Relaxed structures: VTe

A uniaxial stress strained VTe along [100]. Positive strain is tensile. The atoms and the rest of the lattice relaxed, so that the only stress is the imposed one.

VTe (Cmcm), -1.2% uniaxial strain along [100], spin-polarized, relaxed in PBEsol (Quantum ESPRESSO) (doubtful):
{"group": "Cmcm", "cell": {"a": 4.156, "b": 7.23, "c": 5.503}, "sites": [["Te", "4c", 0, 0.3336, 0.25], ["V", "4a", 0, 0, 0]]}

VTe (Cmcm), +1.2% uniaxial strain along [100], spin-polarized, relaxed in PBEsol (Quantum ESPRESSO):
{"group": "Cmcm", "cell": {"a": 4.257, "b": 7.219, "c": 5.406}, "sites": [["Te", "4c", 0, 0.3355, 0.75], ["V", "4a", 0, 0, 0]]}

VTe (Cmcm), +2.4% uniaxial strain along [100], spin-polarized, relaxed in PBEsol (Quantum ESPRESSO):
{"group": "Cmcm", "cell": {"a": 4.308, "b": 7.214, "c": 5.365}, "sites": [["Te", "4c", 0, 0.3364, 0.75], ["V", "4a", 0, 0, 0]]}

VTe (Cmcm), +2.4% uniaxial strain along [100], other dimensions held, spin-polarized, relaxed in PBEsol (Quantum ESPRESSO):
{"group": "Cmcm", "cell": {"a": 4.308, "b": 7.226, "c": 5.453}, "sites": [["Te", "4c", 0, 0.3363, 0.75], ["V", "4a", 0, 0, 0]]}
